Relaxed structures: C2H2N4O12

Biaxial strain was applied to C2H2N4O12 in the (010) plane. Positive strain is tensile. The atoms and the rest of the lattice relaxed, so that the only stress is the imposed one.

C2H2N4O12 (P21/c), relaxed in r2SCAN+D3(BJ):
{"group": "P2_1/c", "cell": {"a": 7.572, "b": 7.276, "c": 8.224, "beta": 97.72}, "sites": [["C", "4e", 0.406, 0.0271, 0.4603], ["H", "4e", 0.3097, 0.0191, 0.5474], ["N", "4e", 0.1764, 0.618, 0.7726], ["N", "4e", 0.2995, 0.1567, 0.9578], ["O", "4e", 0.0764, 0.5354, 0.8459], ["O", "4e", 0.1519, 0.7176, 0.6572], ["O", "4e", 0.2154, 0.2016, 0.0642], ["O", "4e", 0.309, 0.0137, 0.8887], ["O", "4e", 0.3683, 0.595, 0.8287], ["O", "4e", 0.4164, 0.2069, 0.3976]]}

C2H2N4O12 (P21/c), relaxed in rVV10:
{"group": "P2_1/c", "cell": {"a": 7.691, "b": 7.329, "c": 8.072, "beta": 98.31}, "sites": [["C", "4e", 0.407, 0.0286, 0.4573], ["H", "4e", 0.3107, 0.0218, 0.5452], ["N", "4e", 0.1704, 0.6226, 0.7665], ["N", "4e", 0.2971, 0.1517, 0.9546], ["O", "4e", 0.0719, 0.5423, 0.8445], ["O", "4e", 0.1461, 0.7239, 0.648], ["O", "4e", 0.2089, 0.1999, 0.0591], ["O", "4e", 0.3095, 0.0072, 0.8856], ["O", "4e", 0.3681, 0.593, 0.8212], ["O", "4e", 0.4202, 0.2092, 0.3943]]}

C2H2N4O12 (P21/c), -2.4% biaxial strain in the (010) plane, relaxed in r2SCAN+D3(BJ):
{"group": "P2_1/c", "cell": {"a": 7.425, "b": 7.396, "c": 7.991, "beta": 97.96}, "sites": [["C", "4e", 0.4046, 0.0278, 0.4583], ["H", "4e", 0.3057, 0.0215, 0.5469], ["N", "4e", 0.1709, 0.6178, 0.7662], ["N", "4e", 0.3012, 0.1595, 0.9546], ["O", "4e", 0.0683, 0.5356, 0.84], ["O", "4e", 0.1464, 0.7187, 0.6494], ["O", "4e", 0.2132, 0.2023, 0.0624], ["O", "4e", 0.3143, 0.0187, 0.8846], ["O", "4e", 0.3659, 0.5927, 0.8232], ["O", "4e", 0.4184, 0.2042, 0.3938]]}

C2H2N4O12 (P21/c), -2.4% biaxial strain in the (010) plane, relaxed in rVV10:
{"group": "P2_1/c", "cell": {"a": 7.506, "b": 7.467, "c": 7.876, "beta": 98.2}, "sites": [["C", "4e", 0.4056, 0.0292, 0.4555], ["H", "4e", 0.3054, 0.0241, 0.5443], ["N", "4e", 0.1659, 0.6226, 0.7609], ["N", "4e", 0.2992, 0.155, 0.9525], ["O", "4e", 0.0632, 0.542, 0.8379], ["O", "4e", 0.1427, 0.7259, 0.6425], ["O", "4e", 0.2071, 0.2005, 0.0589], ["O", "4e", 0.3153, 0.0131, 0.8829], ["O", "4e", 0.3666, 0.5907, 0.8165], ["O", "4e", 0.4224, 0.2058, 0.3907]]}

C2H2N4O12 (P21/c), -1.2% biaxial strain in the (010) plane, relaxed in r2SCAN+D3(BJ):
{"group": "P2_1/c", "cell": {"a": 7.516, "b": 7.332, "c": 8.089, "beta": 97.96}, "sites": [["C", "4e", 0.4054, 0.0275, 0.4592], ["H", "4e", 0.3083, 0.0204, 0.5473], ["N", "4e", 0.1738, 0.6181, 0.7689], ["N", "4e", 0.3004, 0.1579, 0.9556], ["O", "4e", 0.0729, 0.5356, 0.8427], ["O", "4e", 0.149, 0.7184, 0.6526], ["O", "4e", 0.2141, 0.2018, 0.0625], ["O", "4e", 0.3119, 0.0159, 0.8861], ["O", "4e", 0.3669, 0.5939, 0.8256], ["O", "4e", 0.4174, 0.2056, 0.3955]]}

C2H2N4O12 (P21/c), -1.2% biaxial strain in the (010) plane, relaxed in rVV10:
{"group": "P2_1/c", "cell": {"a": 7.598, "b": 7.396, "c": 7.973, "beta": 98.2}, "sites": [["C", "4e", 0.4063, 0.0289, 0.4565], ["H", "4e", 0.3082, 0.023, 0.5452], ["N", "4e", 0.1678, 0.6223, 0.7642], ["N", "4e", 0.2977, 0.1533, 0.9538], ["O", "4e", 0.0674, 0.5416, 0.842], ["O", "4e", 0.1437, 0.7245, 0.6457], ["O", "4e", 0.2079, 0.2003, 0.0596], ["O", "4e", 0.3117, 0.0102, 0.8842], ["O", "4e", 0.3671, 0.5918, 0.819], ["O", "4e", 0.4212, 0.2076, 0.3928]]}

C2H2N4O12 (P21/c), +1.2% biaxial strain in the (010) plane, relaxed in r2SCAN+D3(BJ):
{"group": "P2_1/c", "cell": {"a": 7.699, "b": 7.227, "c": 8.286, "beta": 97.96}, "sites": [["C", "4e", 0.4071, 0.027, 0.4609], ["H", "4e", 0.3132, 0.0178, 0.5477], ["N", "4e", 0.1798, 0.6186, 0.7743], ["N", "4e", 0.2995, 0.1557, 0.9591], ["O", "4e", 0.082, 0.5359, 0.8478], ["O", "4e", 0.155, 0.7184, 0.6595], ["O", "4e", 0.217, 0.2023, 0.0641], ["O", "4e", 0.3078, 0.0114, 0.8909], ["O", "4e", 0.3693, 0.5952, 0.8297], ["O", "4e", 0.416, 0.2085, 0.3995]]}

C2H2N4O12 (P21/c), +1.2% biaxial strain in the (010) plane, relaxed in rVV10:
{"group": "P2_1/c", "cell": {"a": 7.783, "b": 7.274, "c": 8.166, "beta": 98.2}, "sites": [["C", "4e", 0.4078, 0.0284, 0.4583], ["H", "4e", 0.3132, 0.0205, 0.546], ["N", "4e", 0.173, 0.6225, 0.7698], ["N", "4e", 0.2961, 0.1506, 0.9565], ["O", "4e", 0.0762, 0.5419, 0.8482], ["O", "4e", 0.1482, 0.7232, 0.652], ["O", "4e", 0.2099, 0.2003, 0.0604], ["O", "4e", 0.3066, 0.005, 0.888], ["O", "4e", 0.369, 0.5937, 0.8235], ["O", "4e", 0.4194, 0.2107, 0.3966]]}

C2H2N4O12 (P21/c), +2.4% biaxial strain in the (010) plane, relaxed in r2SCAN+D3(BJ):
{"group": "P2_1/c", "cell": {"a": 7.79, "b": 7.18, "c": 8.384, "beta": 97.96}, "sites": [["C", "4e", 0.4079, 0.0268, 0.4617], ["H", "4e", 0.3156, 0.0163, 0.5478], ["N", "4e", 0.1829, 0.6189, 0.777], ["N", "4e", 0.2994, 0.1547, 0.9615], ["O", "4e", 0.0865, 0.5364, 0.8504], ["O", "4e", 0.1582, 0.7185, 0.6629], ["O", "4e", 0.219, 0.2029, 0.0657], ["O", "4e", 0.306, 0.0092, 0.8942], ["O", "4e", 0.3705, 0.5954, 0.8315], ["O", "4e", 0.4155, 0.21, 0.4019]]}

C2H2N4O12 (P21/c), +2.4% biaxial strain in the (010) plane, relaxed in rVV10:
{"group": "P2_1/c", "cell": {"a": 7.875, "b": 7.222, "c": 8.263, "beta": 98.2}, "sites": [["C", "4e", 0.4085, 0.0282, 0.4592], ["H", "4e", 0.3157, 0.019, 0.5464], ["N", "4e", 0.1757, 0.6226, 0.7727], ["N", "4e", 0.2951, 0.1497, 0.9589], ["O", "4e", 0.0806, 0.5425, 0.8514], ["O", "4e", 0.1506, 0.7227, 0.6554], ["O", "4e", 0.2111, 0.2012, 0.062], ["O", "4e", 0.3036, 0.0029, 0.8909], ["O", "4e", 0.3699, 0.5939, 0.8254], ["O", "4e", 0.4186, 0.2124, 0.3992]]}

C2H2N4O12 (P21/c), +2.4% biaxial strain in the (010) plane, other dimensions held, relaxed in r2SCAN+D3(BJ):
{"group": "P2_1/c", "cell": {"a": 7.79, "b": 7.276, "c": 8.384, "beta": 97.96}, "sites": [["C", "4e", 0.4081, 0.0268, 0.4614], ["H", "4e", 0.3156, 0.0177, 0.5474], ["N", "4e", 0.1828, 0.6178, 0.7771], ["N", "4e", 0.3014, 0.1578, 0.9603], ["O", "4e", 0.0864, 0.5355, 0.85], ["O", "4e", 0.1581, 0.717, 0.6637], ["O", "4e", 0.2208, 0.2042, 0.0647], ["O", "4e", 0.309, 0.0145, 0.8927], ["O", "4e", 0.3704, 0.5946, 0.8317], ["O", "4e", 0.4166, 0.2072, 0.4008]]}

C2H2N4O12 (P21/c), +2.4% biaxial strain in the (010) plane, other dimensions held, relaxed in rVV10:
{"group": "P2_1/c", "cell": {"a": 7.875, "b": 7.33, "c": 8.263, "beta": 98.2}, "sites": [["C", "4e", 0.4086, 0.028, 0.4591], ["H", "4e", 0.3156, 0.0196, 0.5461], ["N", "4e", 0.1759, 0.622, 0.7733], ["N", "4e", 0.2966, 0.1536, 0.9588], ["O", "4e", 0.0806, 0.5421, 0.8511], ["O", "4e", 0.151, 0.7222, 0.657], ["O", "4e", 0.2124, 0.2037, 0.062], ["O", "4e", 0.306, 0.0089, 0.8911], ["O", "4e", 0.37, 0.593, 0.8257], ["O", "4e", 0.419, 0.2093, 0.3984]]}
